Relaxed structures: SrRuO3

A uniaxial stress strained SrRuO3 along [001]. Positive strain is tensile. The atoms and the rest of the lattice relaxed, so that the only stress is the imposed one.

SrRuO3 (Pnma), -1% uniaxial strain along [001], relaxed in PBEsol (VASP):
{"group": "Pnma", "cell": {"a": 5.525, "b": 7.822, "c": 5.478}, "sites": [["O", "4c", 0.0054, 0.75, 0.5608], ["O", "8d", 0.2179, 0.5319, 0.2171], ["Ru", "4b", 0, 0, 0.5], ["Sr", "4c", 0.0281, 0.25, 0.9945]]}

SrRuO3 (Pnma), -2% uniaxial strain along [001], relaxed in PBEsol (VASP):
{"group": "Pnma", "cell": {"a": 5.552, "b": 7.845, "c": 5.423}, "sites": [["O", "4c", 0.0073, 0.75, 0.5589], ["O", "8d", 0.216, 0.5311, 0.2142], ["Ru", "4b", 0, 0, 0.5], ["Sr", "4c", 0.0312, 0.25, 0.9931]]}

SrRuO3 (Pnma), -3% uniaxial strain along [001], relaxed in PBEsol (VASP):
{"group": "Pnma", "cell": {"a": 5.58, "b": 7.868, "c": 5.367}, "sites": [["O", "4c", 0.0092, 0.75, 0.5571], ["O", "8d", 0.2143, 0.5303, 0.2113], ["Ru", "4b", 0, 0, 0.5], ["Sr", "4c", 0.0344, 0.25, 0.9915]]}

SrRuO3 (Pnma), -3% uniaxial strain along [001], other dimensions held, relaxed in PBEsol (VASP):
{"group": "Pnma", "cell": {"a": 5.499, "b": 7.797, "c": 5.367}, "sites": [["O", "4c", 0.005, 0.75, 0.5577], ["O", "8d", 0.2139, 0.5305, 0.2119], ["Ru", "4b", 0, 0, 0.5], ["Sr", "4c", 0.0319, 0.25, 0.9931]]}
